Relaxed structures: Al7P2As5

One point defect at a time was put into Al7P2As5: P vacancy; P-on-As antisite (site 1 of 3); As vacancy (site 3 of 3). The perfect cell has 28 atoms. Its lattice was held, and the atoms relaxed.

Al7P2As5 (Imm2), relaxed in HSE06:
{"group": "Imm2", "cell": {"a": 3.978, "b": 27.84, "c": 5.616}, "sites": [["Al", "2a", 0, 0, 0.0038], ["Al", "4d", 0, 0.1459, 0.005], ["Al", "4d", 0, 0.2833, 0.9893], ["Al", "4d", 0, 0.4274, 0.0041], ["As", "2b", 0, 0.5, 0.2511], ["As", "4d", 0, 0.0728, 0.2505], ["As", "4d", 0, 0.3544, 0.2494], ["P", "4d", 0, 0.2157, 0.2493]]}

Al7P2As5 (Imm2), relaxed in PBEsol:
{"group": "Imm2", "cell": {"a": 3.973, "b": 27.815, "c": 5.607}, "sites": [["Al", "2a", 0, 0, 0.004], ["Al", "4d", 0, 0.146, 0.005], ["Al", "4d", 0, 0.2832, 0.9891], ["Al", "4d", 0, 0.4273, 0.0042], ["As", "2b", 0, 0.5, 0.251], ["As", "4d", 0, 0.0729, 0.2504], ["As", "4d", 0, 0.3544, 0.2494], ["P", "4d", 0, 0.2157, 0.2495]]}

Al7P2As5 (Imm2), relaxed in r2SCAN+D4:
{"group": "Imm2", "cell": {"a": 3.963, "b": 27.754, "c": 5.595}, "sites": [["Al", "2a", 0, 0, 0.0037], ["Al", "4d", 0, 0.1458, 0.0048], ["Al", "4d", 0, 0.2834, 0.9898], ["Al", "4d", 0, 0.4274, 0.0039], ["As", "2b", 0, 0.5, 0.2509], ["As", "4d", 0, 0.0728, 0.2504], ["As", "4d", 0, 0.3545, 0.2494], ["P", "4d", 0, 0.2156, 0.2494]]}

A neutral P vacancy in Al7P2As5 (Imm2), 28-atom cell, spin-polarized, relaxed in HSE06:
27
Lattice="3.9776 0 -5.6162 3.9776 0 5.6162 1.9888 -13.9198 2.8081" pbc="T T T"
Al 5.885 -6.021 -2.774
As 3.978 -9.864 -1.391
P 3.977 -6.002 -1.36
As 3.978 -2.024 -1.4
Al 3.978 -11.907 -0.019
Al 7.957 -7.481 0.017
Al 3.979 -4.053 -0.004
Al 3.978 -7.889 0.087
As 5.967 -11.858 1.412
P 1.976 -7.895 1.402
P 5.978 -7.872 1.402
As 1.961 -4.061 1.386
As 5.994 -4.081 1.384
As 5.969 -0.029 1.405
Al 5.966 -13.906 2.792
Al 1.994 -9.855 2.783
Al 5.962 -9.811 2.789
Al 5.96 -2.059 2.793
Al 1.997 -2.017 2.789
Al 6.038 -6.018 2.857
As 3.974 -13.872 4.22
As 3.976 -9.645 4.239
As 3.977 -2.267 4.232
Al 3.981 -4.54 5.512
Al 3.978 -11.777 5.587
Al 3.979 -0.128 5.581
As 5.965 -11.939 7.033

A neutral P vacancy in Al7P2As5 (Imm2), 28-atom cell, spin-polarized, relaxed in PBEsol:
27
Lattice="3.9729 0 -5.6065 3.9731 0 5.6067 1.9866 -13.9076 2.8034" pbc="T T T"
Al 5.969 -5.994 -2.664
As 3.977 -9.841 -1.376
P 3.972 -5.99 -1.354
As 3.974 -2.03 -1.393
Al 3.977 -11.895 -0.026
Al 3.971 -4.059 0.017
Al 3.977 -7.859 0.106
As 5.962 -11.84 1.409
P 1.976 -7.847 1.427
P 5.976 -7.82 1.426
As 1.928 -4.094 1.374
As 6.009 -4.117 1.379
As 5.965 -0.032 1.397
Al 5.961 -13.895 2.778
Al 1.979 -9.834 2.765
Al 5.972 -9.786 2.777
Al 5.972 -2.077 2.764
Al 1.972 -2.035 2.752
Al 5.947 -5.996 2.957
As 3.964 -13.863 4.201
As 3.973 -9.644 4.217
As 3.968 -2.266 4.187
Al 3.971 -4.536 5.402
Al 3.97 -11.774 5.568
Al 3.982 -7.522 5.615
Al 3.971 -0.132 5.553
As 5.956 -11.927 7.013

A neutral P vacancy in Al7P2As5 (Imm2), 28-atom cell, spin-polarized, relaxed in r2SCAN:
27
Lattice="3.976 0 -5.6145 3.976 0 5.6145 1.988 -13.9139 2.8073" pbc="T T T"
Al 5.902 -6.013 -2.761
As 3.976 -9.862 -1.391
P 3.975 -5.997 -1.365
As 3.976 -2.022 -1.401
Al 3.977 -11.903 -0.019
Al 7.953 -7.493 0.021
Al 3.978 -4.05 -0.006
Al 3.977 -7.884 0.082
As 5.964 -11.855 1.411
P 1.98 -7.889 1.405
P 5.971 -7.866 1.406
As 1.963 -4.061 1.384
As 5.991 -4.08 1.383
As 5.967 -0.028 1.403
Al 5.964 -13.901 2.79
Al 1.993 -9.852 2.783
Al 5.96 -9.81 2.788
Al 5.96 -2.057 2.789
Al 1.994 -2.018 2.786
Al 6.016 -6.01 2.867
As 3.973 -13.869 4.218
As 3.975 -9.652 4.239
As 3.976 -2.256 4.226
Al 3.98 -4.528 5.505
Al 3.976 -11.78 5.588
Al 3.977 -0.123 5.58
As 5.963 -11.933 7.03

A neutral P vacancy in Al7P2As5 (Imm2), 28-atom cell, spin-polarized, relaxed in r2SCAN+D4:
27
Lattice="3.9626 0 -5.5953 3.9626 0 5.5953 1.9813 -13.8769 2.7977" pbc="T T T"
Al 5.894 -5.996 -2.741
As 3.963 -9.835 -1.386
P 3.962 -5.98 -1.36
As 3.963 -2.016 -1.396
Al 3.964 -11.872 -0.021
Al 7.927 -7.47 0.019
Al 3.965 -4.039 -0.004
Al 3.964 -7.862 0.083
As 5.944 -11.822 1.407
P 1.973 -7.865 1.403
P 5.951 -7.841 1.403
As 1.953 -4.053 1.379
As 5.974 -4.072 1.377
As 5.947 -0.028 1.398
Al 5.944 -13.863 2.779
Al 1.985 -9.826 2.772
Al 5.941 -9.782 2.778
Al 5.942 -2.054 2.776
Al 1.986 -2.014 2.773
Al 5.982 -5.992 2.869
As 3.959 -13.83 4.203
As 3.961 -9.622 4.225
As 3.963 -2.255 4.21
Al 3.967 -4.522 5.475
Al 3.963 -11.746 5.567
Al 3.964 -0.127 5.558
As 5.943 -11.903 7.007

A neutral P-on-As antisite (site 1 of 3) in Al7P2As5 (Imm2), 28-atom cell, relaxed in HSE06:
28
Lattice="3.9776 0 -5.6162 3.9776 0 5.6162 1.9888 -13.9198 2.8081" pbc="T T T"
Al 5.967 -6.034 -2.753
As 3.978 -9.902 -1.4
P 3.977 -6.01 -1.401
As 3.975 -2.009 -1.405
Al 3.978 -11.963 -0.042
Al 3.976 -4.057 -0.034
Al 4.021 0 0.017
Al 7.912 0 0.017
Al 3.977 -7.903 0.053
Al 7.956 -7.886 0.055
As 5.964 -11.911 1.403
P 1.989 -7.921 1.406
P 5.966 -7.91 1.407
As 1.989 -4.049 1.407
As 5.966 -4.018 1.408
As 1.989 0 1.396
P 5.966 0 1.398
Al 1.99 -9.869 2.775
Al 5.965 -9.862 2.774
Al 1.989 -2.016 2.79
Al 5.966 -1.957 2.766
Al 5.966 -6.017 2.861
As 3.977 -9.871 4.215
P 3.978 -5.999 4.214
As 3.98 -2.006 4.21
Al 3.978 -11.903 5.598
Al 3.979 -4.051 5.583
As 5.969 -11.914 7.019

A neutral P-on-As antisite (site 1 of 3) in Al7P2As5 (Imm2), 28-atom cell, relaxed in PBEsol:
28
Lattice="3.9729 0 -5.6065 3.9731 0 5.6067 1.9866 -13.9076 2.8034" pbc="T T T"
Al 5.96 -6.031 -2.747
As 3.973 -9.893 -1.397
P 3.973 -6.007 -1.4
As 3.97 -2.009 -1.402
Al 3.973 -11.953 -0.042
Al 3.972 -4.056 -0.034
Al 4.017 0 0.016
Al 7.902 0 0.017
Al 3.973 -7.896 0.054
Al 7.947 -7.877 0.057
As 5.957 -11.899 1.402
P 1.987 -7.913 1.403
P 5.959 -7.901 1.403
As 1.986 -4.048 1.405
As 5.959 -4.015 1.407
As 1.986 0 1.393
P 5.959 0 1.396
Al 1.988 -9.859 2.77
Al 5.958 -9.852 2.769
Al 1.987 -2.016 2.784
Al 5.96 -1.955 2.761
Al 5.959 -6.011 2.858
As 3.973 -9.86 4.208
P 3.973 -5.994 4.206
As 3.976 -2.005 4.204
Al 3.973 -11.892 5.588
Al 3.975 -4.048 5.573
As 5.962 -11.903 7.007

A neutral P-on-As antisite (site 1 of 3) in Al7P2As5 (Imm2), 28-atom cell, relaxed in r2SCAN:
28
Lattice="3.976 0 -5.6145 3.976 0 5.6145 1.988 -13.9139 2.8073" pbc="T T T"
Al 5.964 -6.029 -2.754
As 3.976 -9.9 -1.4
P 3.976 -6.006 -1.401
As 3.974 -2.007 -1.405
Al 3.976 -11.957 -0.04
Al 3.975 -4.053 -0.033
Al 4.017 0 0.016
Al 7.91 0 0.017
Al 3.976 -7.902 0.051
Al 7.952 -7.885 0.053
As 5.962 -11.906 1.403
P 1.988 -7.919 1.406
P 5.964 -7.908 1.406
As 1.988 -4.044 1.406
As 5.964 -4.014 1.407
As 1.988 0 1.396
P 5.964 0 1.398
Al 1.99 -9.868 2.775
Al 5.963 -9.861 2.775
Al 1.988 -2.014 2.79
Al 5.964 -1.957 2.767
Al 5.964 -6.012 2.858
As 3.976 -9.87 4.213
P 3.976 -5.995 4.213
As 3.978 -2.004 4.209
Al 3.976 -11.899 5.597
Al 3.978 -4.046 5.583
As 5.966 -11.91 7.017

A neutral P-on-As antisite (site 1 of 3) in Al7P2As5 (Imm2), 28-atom cell, relaxed in r2SCAN+D4:
28
Lattice="3.9626 0 -5.5953 3.9626 0 5.5953 1.9813 -13.8769 2.7977" pbc="T T T"
Al 5.944 -6.013 -2.745
As 3.963 -9.873 -1.394
P 3.963 -5.99 -1.397
As 3.96 -2.002 -1.399
Al 3.963 -11.925 -0.04
Al 3.961 -4.042 -0.033
Al 4.004 0 0.016
Al 7.884 0 0.016
Al 3.962 -7.881 0.051
Al 7.926 -7.864 0.053
As 5.942 -11.875 1.398
P 1.981 -7.898 1.401
P 5.944 -7.887 1.401
As 1.981 -4.034 1.402
As 5.944 -4.004 1.403
As 1.981 0 1.392
P 5.944 0 1.393
Al 1.983 -9.841 2.765
Al 5.943 -9.835 2.765
Al 5.944 -5.996 2.848
Al 1.981 -2.009 2.78
Al 5.944 -1.952 2.757
As 3.963 -9.843 4.199
P 3.963 -5.979 4.198
As 3.965 -1.999 4.195
Al 3.963 -11.868 5.578
Al 3.964 -4.035 5.563
As 5.946 -11.878 6.993

A neutral As vacancy (site 3 of 3) in Al7P2As5 (Imm2), 28-atom cell, spin-polarized, relaxed in HSE06:
27
Lattice="3.9776 0 -5.6162 3.9776 0 5.6162 1.9888 -13.9198 2.8081" pbc="T T T"
Al 5.97 -5.626 -2.753
As 4.016 -2.072 -1.455
As 3.974 -9.823 -1.387
P 3.968 -5.937 -1.382
Al 3.975 -11.883 -0.024
Al 3.966 -4.02 -0.001
Al 3.973 -0.047 -0.031
Al 7.966 -7.875 0.069
Al 3.969 -7.829 0.076
As 5.97 -11.923 1.399
P 5.967 -7.903 1.419
As 5.965 -4.042 1.433
As 1.988 -0.27 1.408
P 1.988 -7.683 1.452
Al 1.993 -2.587 2.66
Al 5.967 -9.865 2.78
Al 1.989 -9.73 2.782
Al 5.965 -2.011 2.802
Al 5.967 -6.024 2.891
As 7.954 -13.915 4.201
As 3.979 -9.912 4.234
P 3.986 -5.962 4.235
As 3.937 -2.051 4.164
Al 3.98 -12.04 5.568
Al 3.987 -4.023 5.606
Al 3.983 -0.005 5.581
As 5.961 -11.842 7.028

A neutral As vacancy (site 3 of 3) in Al7P2As5 (Imm2), 28-atom cell, spin-polarized, relaxed in PBEsol:
27
Lattice="3.9729 0 -5.6065 3.9731 0 5.6067 1.9866 -13.9076 2.8034" pbc="T T T"
Al 5.973 -5.707 -2.717
As 4.037 -2.109 -1.465
As 3.971 -9.805 -1.383
P 3.961 -5.882 -1.343
Al 3.988 -0.069 -0.062
Al 3.972 -11.874 -0.035
Al 7.948 -7.858 0.064
Al 3.98 -7.807 0.075
Al 3.871 -3.983 0.11
As 5.966 -11.914 1.39
P 5.965 -7.884 1.428
P 1.989 -7.692 1.443
As 5.96 -4.03 1.427
As 1.98 -0.268 1.36
As 5.958 -0.003 1.392
Al 1.979 -2.585 2.519
Al 5.964 -9.855 2.769
Al 1.985 -9.736 2.772
Al 5.954 -2.017 2.818
Al 5.966 -5.994 2.899
As 3.89 -2.083 4.132
As 3.975 -9.9 4.221
P 3.998 -5.91 4.268
Al 3.972 -12.034 5.539
Al 3.953 -0.027 5.534
Al 4.076 -3.975 5.701
As 5.948 -11.836 7.003

A neutral As vacancy (site 3 of 3) in Al7P2As5 (Imm2), 28-atom cell, spin-polarized, relaxed in r2SCAN:
27
Lattice="3.976 0 -5.6145 3.976 0 5.6145 1.988 -13.9139 2.8073" pbc="T T T"
Al 5.965 -5.642 -2.741
As 4.016 -2.073 -1.457
As 3.972 -9.823 -1.387
P 3.959 -5.929 -1.373
Al 3.974 -11.881 -0.026
Al 3.941 -4.009 0.017
Al 3.975 -0.048 -0.037
Al 7.962 -7.873 0.067
Al 3.967 -7.829 0.074
As 5.968 -11.918 1.397
P 5.964 -7.901 1.419
As 5.963 -4.037 1.425
As 1.989 -0.257 1.4
P 1.986 -7.691 1.453
Al 1.996 -2.568 2.65
Al 5.965 -9.864 2.778
Al 1.988 -9.737 2.783
Al 5.966 -2.011 2.798
Al 5.965 -6.016 2.885
As 7.951 -13.91 4.198
As 3.978 -9.908 4.231
P 3.989 -5.956 4.238
As 3.94 -2.053 4.161
Al 3.979 -12.03 5.566
Al 4.002 -4.016 5.616
Al 3.979 -0.008 5.576
As 5.959 -11.842 7.023

A neutral As vacancy (site 3 of 3) in Al7P2As5 (Imm2), 28-atom cell, spin-polarized, relaxed in r2SCAN+D4:
27
Lattice="3.9626 0 -5.5953 3.9626 0 5.5953 1.9813 -13.8769 2.7977" pbc="T T T"
Al 5.946 -5.626 -2.728
As 4.006 -2.071 -1.456
As 3.958 -9.795 -1.381
P 3.945 -5.908 -1.365
Al 3.961 -11.848 -0.027
Al 3.911 -3.994 0.028
Al 3.963 -0.05 -0.041
Al 7.935 -7.853 0.068
Al 3.953 -7.806 0.075
As 5.949 -11.887 1.391
P 5.944 -7.88 1.414
As 5.942 -4.025 1.419
As 1.982 -0.263 1.393
P 1.98 -7.667 1.452
Al 1.988 -2.573 2.626
Al 5.945 -9.838 2.768
Al 1.981 -9.709 2.774
Al 5.945 -2.005 2.789
Al 5.945 -5.998 2.876
As 3.921 -2.05 4.143
As 7.924 -13.872 4.184
As 3.966 -9.883 4.218
P 3.978 -5.937 4.229
Al 3.966 -12.002 5.544
Al 4.002 -4 5.606
Al 3.964 -0.008 5.553
As 5.938 -11.808 7
